Cubic BaCd3F8 from first principles

This crystal was derived from CdF2 (Fm-3m) by replacing 25% of the Cd by Ba in an ordered pattern.

VASP relaxed the cell in PBEsol, with PBE PAW potentials (F, Cd, Ba_sv_GW), a 520 eV cutoff, Gaussian smearing of 0.02 eV. That geometry also served for the hybrid HSE06@PBE (GPAW). A copy was also relaxed with the machine-learned potential PET-OMAD-S.

Computing times, on virtual CPUs of a shared Intel Xeon server
Method | k-points | One run
PBEsol (VASP) | 5×5×5 | not given
HSE06@PBE (GPAW) | 3×3×3 | 69 s on 4 CPUs
PET-OMAD-S | n/a | under 1 s on 1 CPU
One run is the wall time to compute the 12-atom cell from scratch, at fixed geometry with those k-points, plus any analysis of its bands, orbitals and charges, which differs between methods.

A machine-learned potential finds that this structure, once disturbed, distorts and gains at least 27 meV per atom.

data_BaCd3F8
_symmetry_space_group_name_H-M 'Pm-3m'
_symmetry_Int_Tables_number 221
_cell_length_a 5.585
_cell_length_b 5.585
_cell_length_c 5.585
_cell_angle_alpha 90
_cell_angle_beta 90
_cell_angle_gamma 90
loop_
_atom_site_label
_atom_site_fract_x
_atom_site_fract_y
_atom_site_fract_z
F1 0.2638 0.2638 0.2638
Ba1 0 0 0
Cd1 0 0.5 0.5

Ba has 8 F at 2.55 Å; Cd has 8 F at 2.38 Å.

Band gap (eV): PBEsol gives 3.27, HSE06@PBE gives 5.44
Formation energy (eV/atom): PBEsol gives −2.556
Volume per atom (Å³): PBEsol gives 14.51, PET-OMAD-S gives 14.51
Mean static permittivity: PBEsol gives 9.3
Bulk modulus (GPa): PBEsol gives 93, PET-OMAD-S gives 92
Harmonic-mean electron mass (m_e): PBEsol gives 0.425

In PBEsol the gap is indirect; the valence edge is mainly F p. GLLB-SC in the program GPAW has no result, as it failed a test of convergence.

At 0 K, PBEsol finds it unstable, with imaginary vibration at the zone centre (down to 75i cm⁻¹).